ZrFeH2 (Cmmm)

This crystal was built from TiFeH2 (P2/m) by replacing Ti by Zr.

PBEsol: plane-wave DFT (VASP), gave the structure
MACE-MPA-0: machine-learned potential, relaxed for itself

Computing times, on virtual CPUs of a shared server
Method | k-points | One run
PBEsol (VASP) | 8×14×8 | 3.4 min on 4 CPUs
MACE-MPA-0 | n/a | under 1 s on 1 CPU
One run is the wall time to compute the 8-atom cell from scratch, at fixed geometry with those k-points, plus any analysis of its bands, orbitals and charges, which differs between methods.

A machine-learned potential finds that this structure, once disturbed, distorts and gains at least 43 meV per atom. The density of states is a broadened average over interpolated bands, and can be 20% or more from the value at the Fermi level itself. The spins were started parallel, and another order may lie lower.

Property | PBEsol | MACE-MPA-0
Formation energy (eV/atom) | −0.327 | −0.267
Spin moment per atom (μB) | 0.06 | n/a
Volume per atom (Å³) | 8.56 | 9.03
Bulk modulus (GPa) | n/a | 167
Density of states at E_F (states/eV per atom) | 0.63 | n/a

It has no band gap in PBEsol, and the states at the Fermi level are mainly Fe d and Zr d. Local-orbital PBE in the program CP2K has no result, as it didn't converge within the allowed steps.

At 0 K, MACE-MPA-0 finds it unstable, with imaginary vibration at the zone centre (down to 225i cm⁻¹).

data_ZrFeH2
_symmetry_space_group_name_H-M 'Cmmm'
_symmetry_Int_Tables_number 65
_cell_length_a 6.354
_cell_length_b 7.285
_cell_length_c 2.957
_cell_angle_alpha 90
_cell_angle_beta 90
_cell_angle_gamma 90
loop_
_atom_site_label
_atom_site_fract_x
_atom_site_fract_y
_atom_site_fract_z
H1 0.25 0.25 0
H2 0 0.5 0
H3 0 0 0.5
Zr1 0 0.2804 0.5
Fe1 0.2038 0 0